Relaxed structures: Y2N

Films of Y2N were cut with (11-20) or (10-11) faces. Each has the bulk's composition, and bare surfaces. The in-plane lattice was held at the bulk's, and all atoms relaxed.

Y2N (R-3m), relaxed in r2SCAN (VASP):
{"group": "R-3m", "cell": {"a": 3.51, "c": 17.681}, "sites": [["N", "3a", 0, 0, 0], ["Y", "6c", 0, 0, 0.2579]]}

The (11-20) surface of Y2N (R-3m), 8.7 Å film, relaxed in r2SCAN (VASP):
15
Lattice="6.2335 -0.0046 0 -1.973 5.7517 0 0 0 19.9387" pbc="T T F"
Y 0.711 1.537 6.392
Y 3.55 4.21 6.392
N -0.987 2.876 6.765
N 0 0 8.06
Y 4.273 1.462 8.265
Y -0.013 4.285 8.265
Y 0.93 1.355 9.969
N -0.987 2.876 9.969
Y 3.33 4.392 9.969
Y 4.273 1.462 11.674
Y -0.013 4.285 11.674
N 0 0 11.879
N -0.987 2.876 13.173
Y 0.711 1.537 13.547
Y 3.55 4.21 13.547

The (11-20) surface of Y2N (R-3m), 8.7 Å film, relaxed in PBEsol (VASP):
15
Lattice="6.1734 0 0 -1.9498 5.6841 0 0 0 19.9387" pbc="T T F"
Y 0.721 1.512 6.477
Y 3.502 4.172 6.477
N -0.975 2.842 6.773
N 0 0 8.095
Y 4.233 1.459 8.296
Y -0.01 4.225 8.296
Y 0.925 1.343 9.969
N -0.975 2.842 9.969
Y 3.298 4.341 9.969
Y 4.233 1.459 11.642
Y -0.01 4.225 11.642
N 0 0 11.844
N -0.975 2.842 13.165
Y 0.721 1.512 13.462
Y 3.502 4.172 13.462

The (10-11) surface of Y2N (R-3m), 8.9 Å film, relaxed in r2SCAN (VASP):
9
Lattice="6.2335 -0.0039 0 -0.9865 3.3692 0 0 0 20.4502" pbc="T T F"
Y 0.786 0.23 6.479
N 5.304 1.553 7.282
Y 3.316 2.8 7.96
Y -0.042 1.817 9.472
N 4.263 3.077 10.225
Y 3.321 0.972 10.978
Y 5.209 3.354 12.49
N 4.208 1.232 13.168
Y 2.493 2.559 13.972

The (10-11) surface of Y2N (R-3m), 8.9 Å film, relaxed in PBEsol (VASP):
9
Lattice="6.1734 0 0 -0.9749 3.3297 0 0 0 20.4502" pbc="T T F"
Y 0.727 0.213 6.52
N 5.229 1.531 7.288
Y 3.275 2.767 8.035
Y -0.051 1.793 9.477
N 4.224 3.044 10.225
Y 3.299 0.966 10.973
Y 5.172 3.322 12.415
N 4.194 1.228 13.163
Y 2.522 2.546 13.93
